Relaxed structures: GeSn4C

Hydrostatic pressure was applied to GeSn4C. The atoms and the lattice relaxed at each pressure.

GeSn4C (Cm), at 1.5 GPa, relaxed in r2SCAN:
{"group": "Cm", "cell": {"a": 13.678, "b": 4.097, "c": 5.941, "beta": 115.0}, "sites": [["C", "2a", 0.3251, 0.5, 0.0861], ["Ge", "2a", 0.1959, 0.5, 0.155], ["Sn", "2a", 0.0048, 0.5, 0.7731], ["Sn", "2a", 0.1722, 0, 0.4021], ["Sn", "2a", 0.3286, 0, 0.9009], ["Sn", "2a", 0.4733, 0.5, 0.4329]]}

GeSn4C (Cm), at 1.5 GPa, relaxed in PBEsol:
{"group": "Cm", "cell": {"a": 13.629, "b": 4.06, "c": 5.935, "beta": 115.06}, "sites": [["C", "2a", 0.3252, 0.5, 0.0843], ["Ge", "2a", 0.1963, 0.5, 0.1542], ["Sn", "2a", 0.0044, 0.5, 0.7749], ["Sn", "2a", 0.1729, 0, 0.4034], ["Sn", "2a", 0.3281, 0, 0.9027], ["Sn", "2a", 0.4731, 0.5, 0.4304]]}

GeSn4C (Cm), at 1.5 GPa, relaxed in HSE06:
{"group": "Cm", "cell": {"a": 13.643, "b": 4.079, "c": 5.932, "beta": 114.99}, "sites": [["C", "2a", 0.3255, 0.5, 0.0858], ["Ge", "2a", 0.196, 0.5, 0.1545], ["Sn", "2a", 0.0046, 0.5, 0.7733], ["Sn", "2a", 0.1724, 0, 0.4031], ["Sn", "2a", 0.3285, 0, 0.9017], ["Sn", "2a", 0.473, 0.5, 0.4317]]}

GeSn4C (Cm), at 3 GPa, relaxed in r2SCAN:
{"group": "Cm", "cell": {"a": 13.593, "b": 4.066, "c": 5.899, "beta": 114.97}, "sites": [["C", "2a", 0.3251, 0.5, 0.085], ["Ge", "2a", 0.1959, 0.5, 0.1549], ["Sn", "2a", 0.0048, 0.5, 0.7739], ["Sn", "2a", 0.1723, 0, 0.4027], ["Sn", "2a", 0.3286, 0, 0.9008], ["Sn", "2a", 0.4733, 0.5, 0.4328]]}

GeSn4C (Cm), at 3 GPa, relaxed in PBEsol:
{"group": "Cm", "cell": {"a": 13.54, "b": 4.03, "c": 5.89, "beta": 115.02}, "sites": [["C", "2a", 0.3252, 0.5, 0.0832], ["Ge", "2a", 0.1962, 0.5, 0.1543], ["Sn", "2a", 0.0044, 0.5, 0.7756], ["Sn", "2a", 0.1729, 0, 0.4039], ["Sn", "2a", 0.3281, 0, 0.9025], ["Sn", "2a", 0.4731, 0.5, 0.4304]]}

GeSn4C (Cm), at 3 GPa, relaxed in HSE06:
{"group": "Cm", "cell": {"a": 13.558, "b": 4.048, "c": 5.891, "beta": 114.96}, "sites": [["C", "2a", 0.3255, 0.5, 0.0848], ["Ge", "2a", 0.196, 0.5, 0.1544], ["Sn", "2a", 0.0046, 0.5, 0.774], ["Sn", "2a", 0.1724, 0, 0.4036], ["Sn", "2a", 0.3284, 0, 0.9016], ["Sn", "2a", 0.4731, 0.5, 0.4316]]}

GeSn4C (Cm), at 4.5 GPa, relaxed in r2SCAN:
{"group": "Cm", "cell": {"a": 13.513, "b": 4.037, "c": 5.863, "beta": 114.94}, "sites": [["C", "2a", 0.3251, 0.5, 0.0841], ["Ge", "2a", 0.1958, 0.5, 0.1549], ["Sn", "2a", 0.0049, 0.5, 0.7745], ["Sn", "2a", 0.1723, 0, 0.4033], ["Sn", "2a", 0.3285, 0, 0.9007], ["Sn", "2a", 0.4733, 0.5, 0.4325]]}

GeSn4C (Cm), at 4.5 GPa, relaxed in PBEsol:
{"group": "Cm", "cell": {"a": 13.46, "b": 4.002, "c": 5.851, "beta": 114.99}, "sites": [["C", "2a", 0.3253, 0.5, 0.0823], ["Ge", "2a", 0.1962, 0.5, 0.1543], ["Sn", "2a", 0.0045, 0.5, 0.7763], ["Sn", "2a", 0.1728, 0, 0.4044], ["Sn", "2a", 0.328, 0, 0.9023], ["Sn", "2a", 0.4731, 0.5, 0.4304]]}

GeSn4C (Cm), at 4.5 GPa, relaxed in HSE06:
{"group": "Cm", "cell": {"a": 13.482, "b": 4.02, "c": 5.855, "beta": 114.94}, "sites": [["C", "2a", 0.3255, 0.5, 0.0839], ["Ge", "2a", 0.196, 0.5, 0.1543], ["Sn", "2a", 0.0047, 0.5, 0.7748], ["Sn", "2a", 0.1724, 0, 0.4041], ["Sn", "2a", 0.3284, 0, 0.9015], ["Sn", "2a", 0.4731, 0.5, 0.4314]]}
